Relaxed structures from a DFT study of Mg on Sr's site in SrTiO3 (Pm-3m)

They can include metastable forms and reference structures, such as a clean host or a free molecule. Learned potentials proposed many of the starting structures, and made any amorphous part.

A periodic cell (MgO36Sr11Ti12), relaxed in r2SCAN:
60
Lattice="3.9067 7.8133 3.9067 3.9067 3.9067 -7.8133 -3.9067 7.8133 -3.9067" pbc="T T T"
O 0.025 9.676 -9.604
O 2.015 11.702 -9.618
Sr 0.002 11.698 -7.854
Mg 3.308 4.516 -7.819
Sr 3.891 7.853 -7.827
O 2.098 9.638 -7.816
O 1.777 13.791 -7.837
O 3.935 5.765 -6.201
O 0.034 9.763 -6.015
O 1.969 11.718 -5.994
O 3.927 13.651 -6.027
Ti 1.932 9.793 -5.913
Ti 1.906 13.686 -5.885
Ti 5.808 13.724 -5.911
Ti 1.9 5.905 -5.824
Ti -1.978 9.735 -5.837
Ti 5.851 9.796 -5.81
O 0.039 5.807 -5.721
O 2.015 7.8 -5.718
O 3.933 9.805 -5.748
O 0.008 13.66 -5.723
O 1.963 15.603 -5.706
O 5.976 11.698 -5.518
O 1.811 2.113 -3.893
O 2.135 5.691 -3.942
O -2.03 5.945 -3.91
Sr -0.017 7.802 -3.91
Sr 3.898 7.849 -3.889
O 5.946 9.5 -3.899
O -1.663 9.665 -3.912
O 1.847 9.888 -3.9
Sr -0.01 11.714 -3.918
Sr 3.86 11.732 -3.908
O 2.088 13.532 -3.909
O 5.706 13.821 -3.907
Sr 3.888 15.628 -3.921
O 5.998 11.697 -2.264
O 0.033 5.866 -2.087
O 1.989 7.806 -2.106
O 3.938 9.801 -2.063
O 0.018 13.608 -2.101
O 2.048 15.605 -2.115
Ti -2.003 5.921 -2.017
Ti -1.986 9.776 -2.017
Ti 1.935 9.764 -1.989
Ti 5.862 9.784 -1.99
Ti 1.891 13.686 -1.956
Ti 1.93 5.85 -1.92
O 1.945 3.901 -1.81
O 0.034 9.761 -1.777
O 1.984 11.701 -1.803
O 0.039 1.838 -1.631
O 1.854 6.039 0.015
Sr -0.032 7.814 -0.033
Sr 3.933 7.799 0.007
O 2.144 9.572 0.041
Sr -0.014 11.728 -0.04
Sr 3.878 11.732 -0.007
O 1.939 3.886 1.805
O 2.033 11.689 1.811

A periodic cell (MgO36Sr11Ti12, charge +2), relaxed in r2SCAN:
60
Lattice="3.9067 7.8133 3.9067 3.9067 3.9067 -7.8133 -3.9067 7.8133 -3.9067" pbc="T T T"
O 0.732 12.306 -10.239
O 2.064 15.633 -9.57
O 0.026 9.616 -9.502
O 1.866 13.457 -7.858
O 2.106 9.944 -7.832
Sr -0.054 11.696 -7.8
O 3.957 5.798 -6.04
O 0.048 9.804 -5.979
Ti 1.97 13.671 -5.968
O 3.935 13.779 -5.983
O 1.889 15.614 -5.996
Ti 1.847 5.814 -5.911
O 2.022 7.781 -5.912
Ti -1.979 9.726 -5.856
Ti 1.958 9.787 -5.893
O 5.732 11.712 -5.919
O 0.013 13.572 -5.788
O 1.964 3.917 -5.683
O -0.018 5.802 -5.673
O -1.84 7.818 -5.734
O 3.964 9.69 -5.686
O 2.072 11.707 -5.746
Sr 0.057 7.828 -3.977
Sr 0.09 11.776 -3.978
O 2.065 5.951 -3.888
Sr 3.881 7.809 -3.896
O 1.855 9.723 -3.869
O -1.669 9.984 -3.88
O 6.199 10.009 -3.866
Sr 3.92 11.69 -3.938
O 5.64 13.641 -3.878
O 2.062 13.728 -3.869
Sr 3.861 15.591 -3.882
O -2.21 6.072 -3.778
O -0.043 6.112 -2.051
O 3.936 9.838 -2.104
O 1.769 3.914 -2.018
Ti 1.942 5.853 -2.005
Ti 2.036 9.729 -1.97
Ti 5.955 9.813 -2.007
Ti -1.795 9.892 -2.013
Ti 1.941 13.662 -2.001
O 0.026 13.876 -2.018
O -1.737 3.905 -1.92
Ti -1.936 5.695 -1.937
O 2.09 7.814 -1.854
O 1.84 11.743 -1.889
O 0.003 9.551 -1.805
O 0.018 1.646 -1.587
Mg 0.186 15.339 -0.415
Sr 3.953 7.796 -0.07
Sr 0.04 3.854 -0.002
O 1.884 5.752 0.044
Sr 0.076 7.794 0.039
Sr 0.053 11.744 0.034
Sr 3.941 11.666 -0.048
O 5.706 9.689 0.059
O 2.157 9.799 0.056
Ti 1.949 5.88 1.93
Ti 1.98 9.659 1.961

A periodic cell (MgO36Sr11Ti12), relaxed in r2SCAN:
60
Lattice="3.9067 7.8133 3.9067 3.9067 3.9067 -7.8133 -3.9067 7.8133 -3.9067" pbc="T T T"
O -0.045 9.932 -9.701
O 2.012 9.787 -7.837
Sr 0.017 11.697 -7.819
O 1.77 13.6 -7.847
O 3.873 5.462 -6.18
O -0.028 9.536 -5.952
O 3.846 13.508 -5.984
Ti 2.024 5.784 -5.899
O 2.134 7.758 -5.897
Ti -1.921 9.739 -5.871
O 2.067 15.606 -5.928
O 5.669 15.625 -5.875
O -0.065 6.023 -5.753
O 5.607 7.761 -5.849
Ti 1.999 9.744 -5.842
O 3.866 9.902 -5.803
O 1.764 11.693 -5.828
Ti 1.979 13.673 -5.846
O 2.093 5.853 -3.954
Sr 0.115 7.785 -3.91
Sr 3.922 7.818 -3.867
O -1.897 9.734 -3.921
O 1.854 9.722 -3.911
O 5.859 9.74 -3.926
Sr 0.005 11.676 -3.918
Sr 3.918 11.704 -3.902
O 2.01 13.747 -3.897
O 5.64 13.661 -3.937
Sr 3.939 15.602 -3.932
Mg -3.088 7.914 -3.701
O -0.022 5.677 -2.104
O -1.806 7.788 -2.06
O -0.07 13.436 -2.092
O 2.087 3.864 -2.001
O 3.861 9.591 -2.012
Ti 5.911 9.791 -1.981
O 2.072 11.722 -1.958
O -0.054 2.12 -1.9
Ti -1.91 5.812 -1.938
Ti 1.99 5.838 -1.93
O 3.875 5.98 -1.852
O 1.772 7.786 -1.946
Ti 1.994 9.75 -1.915
Ti -1.907 9.793 -1.918
O -0.043 9.917 -1.865
O 5.577 11.682 -1.905
Ti 1.967 13.665 -1.928
O 1.618 15.618 -1.779
Sr 0.026 3.87 0.004
O 1.812 5.792 -0.028
Sr 0.016 7.787 0.001
Sr 3.92 7.793 0.037
O 5.764 9.659 0.003
O 1.991 9.768 -0.009
Sr 0.03 11.742 0.018
Sr 3.916 11.671 0.006
O 1.733 13.728 0.002
O 2.024 7.789 1.871
Ti 2.003 5.869 1.982
Ti 1.996 9.715 1.992

A periodic cell (MgO36Sr11Ti12), relaxed in r2SCAN:
60
Lattice="3.9067 7.8133 3.9067 3.9067 3.9067 -7.8133 -3.9067 7.8133 -3.9067" pbc="T T T"
O -0.029 9.877 -9.765
O 1.839 13.493 -7.858
Sr 0.044 7.782 -7.811
O 1.961 9.89 -7.848
Sr 0.014 11.707 -7.834
Sr 3.922 11.707 -7.791
Sr 3.936 15.62 -7.766
O 3.882 5.53 -6.129
O 2.103 7.759 -5.999
O 2.052 15.587 -6.009
Ti 1.998 5.816 -5.871
O -0.021 9.545 -5.901
Ti -1.901 9.768 -5.872
O 3.876 9.87 -5.87
O 3.861 13.519 -5.936
O -0.043 6.004 -5.804
O 5.648 7.76 -5.76
Ti 2 9.759 -5.838
Ti 5.902 13.635 -5.799
Ti 1.977 13.678 -5.812
O 1.79 11.687 -5.743
O 5.714 15.598 -5.745
O 2.06 5.931 -3.954
Sr 0 3.876 -3.876
Sr 0.094 7.788 -3.901
Sr 3.922 7.824 -3.852
O 1.922 9.619 -3.92
O 5.802 9.816 -3.917
O -1.925 9.874 -3.924
Sr 0.021 11.701 -3.892
Sr 3.924 11.694 -3.892
O 5.693 13.541 -3.929
O 1.973 13.821 -3.894
O 1.919 17.366 -3.895
Mg -3.216 8.194 -3.749
O -1.872 7.769 -2.234
O 2.067 3.851 -2.105
O 2.063 11.685 -2.102
O -0.005 5.705 -2.013
Ti -1.924 5.838 -1.951
O 3.88 9.587 -1.954
Ti 5.91 9.787 -1.97
O -0.045 13.438 -2.006
O -0.033 2.051 -1.887
Ti 1.991 5.859 -1.911
O 3.891 5.955 -1.903
O 1.8 7.773 -1.866
Ti -1.898 9.81 -1.901
Ti 2.009 9.769 -1.907
O -0.027 9.87 -1.911
Ti 1.966 13.667 -1.883
O 5.633 11.668 -1.813
O 1.649 15.581 -1.618
Sr 0.035 3.903 0.016
O 1.909 5.696 -0.02
O 1.969 9.86 -0.007
O 1.917 13.427 -0.004
Sr 3.928 7.798 0.056
O 2.015 7.774 1.79
Ti 2.009 5.885 2.007

A periodic cell (MgO78Sr25Ti26), relaxed in r2SCAN:
130
Lattice="11.72 3.9067 0 0 11.72 -3.9067 3.9067 0 11.72" pbc="T T T"
O 2.003 7.798 -2.032
Ti 1.915 9.801 -1.974
O 3.935 9.757 -2.012
Ti 9.751 9.832 -1.952
O 5.898 11.72 -2.047
O 7.833 13.716 -2.046
Ti 9.772 13.722 -2.012
O 5.875 7.801 -1.858
O 7.832 9.728 -1.88
Ti 5.839 9.773 -1.948
O 2.019 11.703 -1.814
O 9.75 11.708 -1.77
O 11.743 13.599 -1.838
O 2.232 1.89 0.006
O 5.751 2.046 0
Sr 3.892 3.909 0.002
Sr 7.763 3.916 -0.005
Mg 11.092 4.533 -0.002
O 5.993 5.78 -0.003
O 1.869 5.95 0.01
O 9.614 6.021 0.007
Sr 3.892 7.831 -0.005
Sr 7.785 7.851 0.001
Sr 11.71 7.86 -0.007
O 9.851 9.61 0.007
O 2.044 9.651 0.017
O 5.808 9.85 0.003
Sr 3.918 11.708 0.001
Sr 7.798 11.742 -0.01
Sr 11.732 11.739 0
O 9.683 13.861 -0.015
O 9.881 3.893 1.62
O 11.741 5.754 1.62
O 3.914 5.856 1.841
O 1.954 11.717 1.834
O 9.758 11.727 1.791
Ti 1.926 1.933 1.893
O 1.929 3.893 1.861
O 5.881 7.802 1.869
O 7.831 9.747 1.885
Ti 9.758 9.815 1.95
Ti 9.762 13.704 1.935
O 11.725 13.663 1.873
Ti 5.837 1.963 1.96
O 5.858 3.912 2.035
Ti 1.936 5.863 1.961
Ti 5.825 5.868 1.958
Ti 9.714 5.929 1.997
Ti 1.956 9.78 1.951
O 3.918 9.761 2.04
Ti 5.858 9.776 1.976
O 11.726 9.787 2.038
O 5.872 11.717 2.044
O 3.922 1.951 2.116
O 7.839 5.823 2.105
O 1.967 7.815 2.1
O 9.817 7.8 2.112
O 5.991 1.87 3.916
O 1.767 2.054 3.899
Sr 3.899 3.9 3.905
Sr 7.771 3.902 3.93
Sr 11.743 3.885 3.868
O 2.057 5.721 3.909
O 9.956 5.688 3.876
O 5.751 5.93 3.902
Sr 3.903 7.825 3.92
Sr 7.779 7.856 3.939
Sr 11.73 7.861 3.928
O 5.942 9.681 3.905
O 9.711 9.904 3.897
Sr 3.927 11.699 3.941
Sr 7.811 11.732 3.913
Sr 11.732 11.745 3.921
O 9.886 13.553 3.897
O 13.609 13.851 3.942
O 3.899 1.946 5.707
O 7.835 5.847 5.711
O 9.786 7.802 5.711
O 5.939 11.705 5.749
O 13.672 11.708 5.705
O 5.862 3.899 5.794
Ti 13.666 5.869 5.82
O 3.933 9.701 5.767
O 11.735 9.753 5.781
Ti 9.744 13.683 5.845
Ti 5.843 1.963 5.874
Ti 5.862 5.889 5.86
Ti 9.772 5.867 5.877
O 5.898 7.799 5.936
O 7.84 9.745 5.922
Ti 5.82 9.817 5.901
Ti 9.747 9.78 5.857
Ti 13.671 9.804 5.862
Ti 13.681 13.712 5.902
O 7.811 1.955 5.988
O 9.773 3.909 5.991
O 3.92 5.863 5.965
O 11.73 5.858 6.027
O 13.686 7.797 6.002
O 9.785 11.725 5.968
O 11.74 13.701 5.956
O 5.675 2.024 7.837
Sr 7.796 3.906 7.821
Sr 11.705 3.895 7.793
Sr 3.913 3.952 7.787
O 5.984 5.776 7.816
O 9.638 5.978 7.805
Sr 3.935 7.839 7.81
Sr 7.794 7.843 7.816
Sr 11.705 7.854 7.795
O 9.847 9.661 7.807
O 5.854 9.801 7.823
O 13.602 9.904 7.82
Sr 7.813 11.702 7.813
Sr 11.701 11.741 7.808
O 13.735 13.389 7.824
O 13.858 5.684 7.853
O 7.828 1.97 9.615
O 11.742 5.832 9.617
O 13.735 7.794 9.616
O 9.785 3.912 9.658
O 3.919 5.883 9.68
Ti 13.626 5.927 9.714
Ti 5.828 1.946 9.81
Ti 5.844 5.885 9.769
Ti 9.734 5.867 9.768
O 5.823 3.892 9.854
O 7.827 5.826 9.889
O 3.928 1.838 10.111
O 13.778 3.891 10.11

A periodic cell (MgO78Sr25Ti26, charge +2), relaxed in r2SCAN:
130
Lattice="11.72 3.9067 0 0 11.72 -3.9067 3.9067 0 11.72" pbc="T T T"
O 3.824 10.011 -2.057
O 9.639 11.733 -2.069
O 7.799 13.741 -2.12
O 5.665 7.833 -1.97
Ti 5.839 9.771 -1.974
Ti 9.76 9.751 -1.968
Ti 9.821 13.698 -1.997
O 2.087 7.839 -1.928
Ti 1.932 9.62 -1.943
O 7.794 9.63 -1.866
O 5.976 11.709 -1.903
O 11.695 13.534 -1.709
O 5.703 1.928 0.015
O 2.195 2.131 -0.001
Sr 3.972 3.938 -0.025
Sr 7.801 3.881 -0.035
O 1.837 5.773 0.007
O 9.523 5.796 0.023
O 5.934 5.898 0.026
Sr 3.925 7.785 0.01
Sr 7.79 7.798 -0.025
Sr 11.696 7.774 -0.008
O 5.748 9.735 0.014
O 9.824 9.819 0.004
O 2.029 10.029 -0.045
Sr 7.815 11.691 -0.011
Sr 11.648 11.67 0.03
O 9.593 13.588 0.029
Sr 3.979 11.72 0.057
O 0.685 0.563 1.461
O 11.728 5.766 1.756
O 1.914 7.838 1.795
O 11.704 13.703 1.849
Ti 5.925 1.931 1.934
Ti 2.053 2.075 1.926
Ti 9.613 5.798 1.915
Ti 1.913 5.94 1.948
O 3.872 5.89 1.872
O 9.853 7.76 1.906
Ti 5.838 9.747 1.93
O 7.807 9.722 1.876
Ti 1.926 9.816 1.928
Ti 9.735 13.655 1.926
O 5.749 3.897 1.973
Ti 5.789 5.855 1.956
O 5.843 7.811 2
O 3.889 9.741 2.042
Ti 9.743 9.735 1.951
O 5.836 11.707 1.956
O 9.767 11.698 2.033
O 3.857 1.728 2.082
O 1.955 3.898 2.1
O 9.708 3.913 2.149
O 7.765 5.848 2.115
O 11.71 9.759 2.066
O 7.79 13.644 2.129
O 1.815 1.744 3.861
O 5.972 1.967 3.921
Sr 3.928 3.939 3.939
Sr 7.779 3.88 3.922
Sr 11.64 3.89 3.912
O 5.729 5.885 3.938
O 9.876 5.947 3.923
O 2.026 6.013 3.906
Sr 3.891 7.848 3.92
Sr 7.79 7.804 3.902
Sr 11.68 7.84 3.933
O 9.636 9.692 3.924
O 5.947 9.78 3.946
Sr 3.884 11.738 3.882
Sr 7.801 11.719 3.896
Sr 11.678 11.736 3.912
O 13.569 13.556 3.913
O 9.907 13.715 3.926
O 3.89 1.996 5.724
O 13.608 7.812 5.72
O 9.693 3.909 5.816
Ti 9.762 5.859 5.817
Ti 13.657 5.857 5.823
O 7.79 5.955 5.771
Ti 5.869 9.76 5.834
Ti 13.668 9.785 5.85
O 11.706 9.855 5.772
O 3.901 10.011 5.787
O 9.656 11.719 5.823
Ti 9.738 13.679 5.832
Ti 13.633 13.693 5.84
Ti 5.853 1.944 5.876
O 5.895 3.92 5.896
Ti 5.844 5.852 5.872
O 9.827 7.822 5.936
Ti 9.755 9.754 5.857
O 6.006 11.738 5.912
O 13.691 3.909 6.002
O 3.884 5.797 5.953
O 11.716 5.815 5.978
O 5.723 7.867 5.951
O 7.781 9.674 6.032
O 13.775 11.755 6.009
O 11.726 13.568 6.05
Mg 4.014 11.417 7.397
O 5.66 1.93 7.839
Sr 3.878 3.924 7.773
Sr 7.807 3.906 7.795
Sr 11.677 3.922 7.785
O 9.648 5.822 7.826
O 5.931 5.889 7.827
O 13.82 5.957 7.83
Sr 7.842 7.748 7.79
Sr 3.878 7.813 7.824
Sr 11.721 7.803 7.795
O 13.569 9.661 7.808
O 9.843 9.81 7.83
Sr 7.854 11.721 7.754
Sr 11.696 11.679 7.811
O 13.961 13.947 7.835
O 5.57 10.038 7.925
O 7.802 2.07 9.614
O 13.457 3.914 9.634
O 5.633 3.888 9.705
Ti 9.772 5.861 9.739
O 11.694 6.013 9.662
O 15.613 9.922 9.692
Ti 5.837 1.898 9.8
O 9.863 3.916 9.82
Ti 5.833 5.747 9.766
Ti 13.68 5.822 9.773
O 13.846 7.792 9.847
O 7.775 5.732 9.863
O 3.885 1.595 10.103

A periodic cell (MgO36Sr11Ti12), relaxed in r2SCAN:
60
Lattice="3.9067 7.8133 3.9067 3.9067 3.9067 -7.8133 -3.9067 7.8133 -3.9067" pbc="T T T"
O 1.954 11.699 -9.53
Sr 0.007 11.735 -7.873
O 2.063 6.033 -7.784
O 1.845 9.604 -7.77
O -1.83 9.905 -7.78
O 2.094 13.814 -7.807
O 3.945 9.763 -5.962
O 1.982 11.716 -5.978
O 0.01 13.627 -5.963
Ti 2.002 5.831 -5.93
Ti 1.964 9.748 -5.898
Ti -1.917 9.806 -5.926
Ti 1.94 13.673 -5.931
O 3.919 17.484 -5.913
O 3.913 5.948 -5.655
O 1.933 7.818 -5.678
O -0.012 9.79 -5.681
O 3.925 13.674 -5.735
O 1.932 15.62 -5.705
O 5.954 11.732 -5.595
Sr 0.037 11.734 -3.953
O 1.836 5.697 -3.865
O -1.798 5.974 -3.869
Sr -0.005 7.795 -3.948
Sr 3.891 7.805 -3.914
O -2.275 9.428 -3.896
O 5.731 9.566 -3.885
O 2.097 9.914 -3.891
Sr 3.958 11.719 -3.942
O 1.847 13.544 -3.88
Sr 3.899 15.611 -3.943
O 2.004 7.809 -2.073
O -0.016 9.703 -2.141
O -1.856 11.715 -2.135
O 5.91 11.715 -2.053
O 1.966 15.62 -2.058
Ti -1.99 5.889 -2.013
Ti 1.92 5.862 -1.993
Ti -1.994 9.71 -2.042
Ti 1.937 9.769 -2.008
Ti 5.88 9.79 -2.04
O 3.916 13.629 -2.045
Ti 1.985 13.663 -2.003
O 0.02 5.887 -1.792
O 3.91 9.816 -1.829
O 1.868 11.724 -1.804
O 1.918 3.879 -1.729
O 0.035 13.838 -1.714
Sr 3.917 7.835 -0.125
Sr -0.017 3.903 -0.027
O 2.112 6.033 0.043
Sr -0.022 7.809 -0.029
O 1.823 9.618 0.007
Sr 3.892 11.713 -0.042
Sr -0.013 11.751 -0.034
O 3.914 9.658 1.831
O 2.033 11.699 1.835
Ti 1.979 5.862 1.919
Ti 1.933 9.782 1.906
Mg 4.066 7.966 3.065

A periodic cell (MgO36Sr11Ti12, charge +2), relaxed in HSE06:
60
Lattice="3.9067 7.8133 3.9067 3.9067 3.9067 -7.8133 -3.9067 7.8133 -3.9067" pbc="T T T"
O 0.723 12.361 -10.217
O 2.074 15.645 -9.587
O 0.019 9.629 -9.502
O 2.093 9.933 -7.828
Sr -0.057 11.693 -7.804
O 1.867 13.489 -7.845
O 3.963 5.804 -6.029
O 0.059 9.798 -5.967
Ti 1.98 13.674 -5.994
O 3.926 13.759 -5.966
O 1.897 15.605 -5.971
Ti 1.824 5.817 -5.932
O 2.02 7.783 -5.905
Ti -1.989 9.705 -5.862
Ti 1.94 9.792 -5.903
O 5.741 11.716 -5.9
O 2.061 11.704 -5.757
O 0.01 13.58 -5.788
O 1.953 3.916 -5.691
O -0.017 5.81 -5.682
O -1.855 7.827 -5.714
O 3.976 9.695 -5.708
Sr 0.07 7.815 -3.975
Sr 3.906 11.68 -3.953
Sr 0.09 11.77 -4
O 2.059 5.946 -3.878
Sr 3.887 7.813 -3.903
O 1.871 9.735 -3.862
O -1.676 9.987 -3.879
O 6.155 9.967 -3.85
O 5.645 13.648 -3.869
Sr 3.846 15.591 -3.896
O 2.044 13.723 -3.844
O -2.195 6.073 -3.747
O 3.921 9.831 -2.073
O 1.795 3.928 -2.006
Ti 1.965 5.84 -2.033
O -0.047 6.084 -2.03
Ti 2.053 9.707 -1.98
Ti 5.987 9.825 -2.023
Ti -1.786 9.918 -2.038
Ti 1.926 13.646 -2.015
O 0.031 13.882 -1.98
O -1.763 3.902 -1.923
Ti -1.916 5.667 -1.937
O 2.082 7.821 -1.864
O 1.846 11.751 -1.873
O -0.017 9.549 -1.816
O 0.013 1.689 -1.618
Mg 0.227 15.333 -0.407
Sr 3.959 7.788 -0.086
Sr 3.955 11.652 -0.056
Sr 0.04 3.863 -0.014
Sr 0.08 7.79 0.025
Sr 0.058 11.731 0.025
O 1.908 5.782 0.059
O 5.718 9.691 0.087
O 2.13 9.788 0.069
Ti 1.937 5.876 1.908
Ti 1.982 9.642 1.951

A periodic cell (MgO36Sr11Ti12), relaxed in HSE06:
60
Lattice="3.9067 7.8133 3.9067 3.9067 3.9067 -7.8133 -3.9067 7.8133 -3.9067" pbc="T T T"
O 2.023 11.686 -9.654
O 0.04 9.681 -9.625
Sr -0.02 11.71 -7.851
Sr 3.879 7.866 -7.83
O 2.08 9.665 -7.797
O 1.809 13.747 -7.83
O 3.952 5.754 -6.176
O 0.049 9.759 -5.976
O 3.938 13.648 -6
Ti 1.92 9.807 -5.927
O 1.979 11.707 -5.947
Ti 1.888 13.698 -5.89
Ti 5.791 13.742 -5.918
Ti 1.883 5.922 -5.817
Ti -1.992 9.732 -5.835
O 3.953 9.796 -5.767
Ti 5.835 9.808 -5.8
O 0.023 13.652 -5.752
O 0.053 5.815 -5.746
O 2.018 7.792 -5.744
O 1.968 15.595 -5.75
O 5.981 11.683 -5.555
O 1.84 2.081 -3.894
O 2.115 5.714 -3.944
O -1.985 5.9 -3.905
Sr -0.019 7.818 -3.907
Sr 3.892 7.846 -3.891
O 5.938 9.527 -3.902
O -1.687 9.689 -3.91
O 1.881 9.85 -3.886
Sr -0.014 11.716 -3.92
Sr 3.842 11.747 -3.91
Mg 7.189 12.335 -3.913
O 2.07 13.567 -3.904
O 5.739 13.788 -3.907
Sr 3.877 15.632 -3.924
O 5.992 11.686 -2.236
O 0.048 5.861 -2.053
O 2.001 7.801 -2.068
O 0.037 13.604 -2.075
O 2.049 15.605 -2.084
Ti -2.025 5.937 -2.035
Ti -2.001 9.784 -2.027
Ti 1.924 9.77 -2.004
O 3.956 9.794 -2.04
Ti 5.846 9.797 -1.995
Ti 1.872 13.694 -1.963
Ti 1.912 5.85 -1.912
O 1.952 3.899 -1.838
O 0.05 9.753 -1.806
O 1.992 11.699 -1.841
O 0.054 1.837 -1.656
Sr -0.031 11.727 -0.051
O 1.886 6.002 0.013
Sr -0.039 7.822 -0.039
Sr 3.913 7.813 0.003
O 2.129 9.605 0.047
Sr 3.873 11.735 -0.006
O 1.944 3.868 1.837
O 2.026 11.679 1.847

A periodic cell (MgO36Sr11Ti12, charge +1, net moment 1 μB), relaxed in HSE06:
60
Lattice="3.9067 7.8133 3.9067 3.9067 3.9067 -7.8133 -3.9067 7.8133 -3.9067" pbc="T T T"
Ti 1.858 9.836 -9.838
Ti 1.893 13.669 -9.774
O 0.051 9.693 -9.59
Mg 3.307 4.515 -7.815
Sr 3.863 7.854 -7.849
O 2.099 9.693 -7.799
Sr -0.008 11.699 -7.831
O 1.8 13.689 -7.847
O 3.955 5.767 -6.171
O 0.049 9.76 -5.987
O 3.94 13.632 -6.009
Ti 1.869 5.921 -5.858
O 5.847 7.822 -5.859
Ti 1.92 9.798 -5.927
O 1.96 11.721 -5.921
Ti 1.886 13.674 -5.866
Ti 5.785 13.734 -5.916
O 1.977 15.646 -5.894
O 2.004 7.784 -5.766
O 3.942 9.802 -5.76
O 0.058 5.804 -5.74
Ti -1.992 9.73 -5.746
O 0.027 13.675 -5.742
O 5.998 11.641 -5.506
O 2.128 5.719 -3.945
Sr -0.037 7.819 -3.907
Sr 3.861 7.828 -3.894
O 5.999 9.631 -3.902
O -1.688 9.744 -3.896
O 1.872 9.822 -3.892
Sr 0.004 11.706 -3.926
Sr 3.843 11.734 -3.909
O 2.091 13.642 -3.937
O 5.733 13.775 -3.901
Sr 3.881 15.628 -3.909
O 6.005 11.656 -2.261
O 0.053 5.847 -2.071
O 1.986 7.791 -2.063
O 0.044 13.601 -2.115
Ti 1.9 5.838 -2.008
Ti 1.92 9.764 -2.017
O 3.95 9.787 -2.045
O 2.053 15.614 -2.044
O 1.963 3.898 -1.859
O -1.877 7.787 -1.882
Ti 5.815 9.789 -1.85
O 1.991 11.699 -1.88
Ti 1.852 13.698 -1.943
O 0.046 9.767 -1.804
O 0.05 1.839 -1.644
Sr -0.049 7.827 -0.065
O 1.865 5.985 0.018
Sr 3.9 7.798 0.014
O 5.735 9.871 0.002
Sr 0.005 11.715 -0.042
Sr 3.837 11.737 -0.004
O 1.897 13.683 -0.002
O 2.133 9.611 0.057
Ti 1.899 5.879 1.863
O 2.022 11.669 1.866

A periodic cell (MgO36Sr11Ti12, charge +2), relaxed in DD-RSH-CAM:
60
Lattice="3.9067 7.8133 3.9067 3.9067 3.9067 -7.8133 -3.9067 7.8133 -3.9067" pbc="T T T"
O 0.733 12.379 -10.201
O 2.074 15.65 -9.617
O 0.002 9.641 -9.535
O 2.068 9.92 -7.829
Sr -0.052 11.691 -7.81
O 1.877 13.519 -7.843
O 3.96 5.81 -6.021
O 0.062 9.782 -5.953
Ti 1.987 13.675 -6.002
Ti 1.823 5.82 -5.938
O 2.024 7.779 -5.899
Ti -1.978 9.718 -5.866
Ti 1.94 9.783 -5.904
O 5.757 11.718 -5.872
O 3.91 13.738 -5.948
O 1.894 15.594 -5.932
O 2.04 11.701 -5.773
O 0.002 13.587 -5.806
O 1.944 3.911 -5.706
O -0.019 5.829 -5.696
O -1.888 7.842 -5.684
O 3.973 9.705 -5.745
Sr 0.087 7.807 -3.973
Sr 3.915 11.669 -3.954
Sr 0.083 11.757 -4.023
O 2.044 5.937 -3.881
Sr 3.899 7.825 -3.9
O 1.896 9.744 -3.867
O -1.7 9.995 -3.888
O 5.655 13.655 -3.87
Sr 3.841 15.591 -3.911
O 6.056 9.885 -3.84
O 2.019 13.713 -3.828
O -2.161 6.088 -3.731
O 1.825 3.94 -2.005
Ti 1.984 5.83 -2.036
O -0.046 6.052 -2.004
Ti 2.05 9.699 -1.976
O 3.9 9.825 -2.029
Ti 5.972 9.816 -2.023
Ti -1.791 9.926 -2.046
Ti 1.938 13.623 -2.017
O -1.799 3.898 -1.929
Ti -1.912 5.664 -1.931
O 2.062 7.824 -1.886
O 1.846 11.757 -1.867
O 0.037 13.89 -1.916
O -0.025 9.552 -1.838
O 0.011 1.761 -1.673
Mg 0.357 15.344 -0.418
Sr 3.958 7.778 -0.09
Sr 3.959 11.637 -0.052
Sr 0.051 3.874 -0.02
Sr 0.09 7.78 0.024
Sr 0.05 11.733 0.026
O 1.941 5.805 0.068
O 5.74 9.696 0.094
O 2.089 9.771 0.069
Ti 1.951 5.884 1.914
Ti 1.988 9.642 1.956

A periodic cell (MgO36Sr11Ti12), relaxed in DD-RSH-CAM:
60
Lattice="3.9067 7.8133 3.9067 3.9067 3.9067 -7.8133 -3.9067 7.8133 -3.9067" pbc="T T T"
O 2.022 11.685 -9.67
O 0.038 9.683 -9.642
Sr -0.021 11.707 -7.851
Sr 3.883 7.87 -7.829
O 2.063 9.678 -7.797
O 1.819 13.733 -7.832
O 3.948 5.756 -6.166
O 0.047 9.758 -5.964
O 3.936 13.649 -5.99
Ti 1.927 9.803 -5.916
O 1.973 11.707 -5.936
Ti 1.895 13.692 -5.886
Ti 5.793 13.739 -5.916
O 0.051 5.818 -5.76
Ti 1.886 5.921 -5.818
O 2.012 7.792 -5.757
Ti -1.985 9.734 -5.832
O 3.951 9.796 -5.783
Ti 5.845 9.802 -5.804
O 0.021 13.654 -5.767
O 1.965 15.595 -5.765
O 5.978 11.686 -5.563
O 1.852 2.07 -3.896
O 2.099 5.726 -3.945
O -1.966 5.881 -3.905
Sr -0.022 7.82 -3.904
Sr 3.897 7.846 -3.892
O 5.923 9.538 -3.904
O -1.702 9.701 -3.91
O 1.893 9.838 -3.889
Sr -0.011 11.716 -3.914
Sr 3.842 11.745 -3.91
Mg 7.181 12.349 -3.915
O 2.055 13.58 -3.905
O 5.748 13.781 -3.908
Sr 3.875 15.634 -3.923
O 5.985 11.688 -2.229
O 1.997 7.801 -2.057
O 0.036 13.603 -2.057
O 2.044 15.605 -2.072
Ti -2.016 5.929 -2.029
O 0.048 5.86 -2.035
Ti -1.996 9.776 -2.024
Ti 1.933 9.769 -2.001
O 3.953 9.792 -2.03
Ti 5.855 9.792 -1.996
Ti 1.879 13.695 -1.954
Ti 1.922 5.851 -1.913
O 1.989 11.699 -1.858
O 1.952 3.901 -1.848
O 0.048 9.752 -1.823
O 0.052 1.843 -1.668
Sr -0.033 11.726 -0.052
O 1.9 5.992 0.013
Sr -0.04 7.817 -0.041
Sr 3.917 7.817 0.007
O 2.114 9.62 0.045
Sr 3.874 11.738 -0.006
O 1.942 3.868 1.85
O 2.019 11.68 1.858
